Tetragonal Ti3Ta2Pt4Cu from first principles

Ti3Ta2Pt4Cu was modelled from Ti3Ta2Ru4Cu (P4mm; itself made from TiRu by substitution) by replacing Ru by Pt.

Method
Structure relaxed by PBEsol in the program VASP. Relaxed separately: the machine-learned potential MACE-MPA-0.

Computing times, on virtual CPUs of a shared server
Method | k-points | One run
PBEsol (VASP) | 11×11×2 | 1.8 min on 6 CPUs
r2SCAN (VASP) | 11×11×2 | 9.6 min on 8 CPUs
MACE-MPA-0 | n/a | 1.1 s on 1 CPU
One run is the wall time to compute the 10-atom cell from scratch, at fixed geometry with those k-points, plus any analysis of its bands, orbitals and charges, which differs between methods.

The cell's proportions changed by 37% as it relaxed. The density of states is a broadened average over interpolated bands, and can be 20% or more from the value at the Fermi level itself.

Properties
Formation energy (eV/atom): PBEsol gives −0.646, MACE-MPA-0 gives −0.634
Volume per atom (Å³): PBEsol gives 15.10, MACE-MPA-0 gives 15.64
Bulk modulus (GPa): MACE-MPA-0 gives 196
Density of states at E_F (states/eV per atom): PBEsol gives 0.94

It has no band gap in PBEsol.

Stability
At 0 K, MACE-MPA-0 finds no imaginary vibration in a supercell of 40 atoms.

Structure
data_Ti3Ta2Pt4Cu
_symmetry_space_group_name_H-M 'P4mm'
_symmetry_Int_Tables_number 99
_cell_length_a 2.782
_cell_length_b 2.782
_cell_length_c 19.501
_cell_angle_alpha 90
_cell_angle_beta 90
_cell_angle_gamma 90
loop_
_atom_site_label
_atom_site_fract_x
_atom_site_fract_y
_atom_site_fract_z
Ti1 0 0 0.3999
Ti2 0 0 0.597
Ti3 0 0 0.7951
Cu1 0.5 0.5 0.3058
Pt1 0.5 0.5 0.1032
Pt2 0.5 0.5 0.4986
Pt3 0.5 0.5 0.696
Pt4 0.5 0.5 0.8953
Ta1 0 0 0.9994
Ta2 0 0 0.2095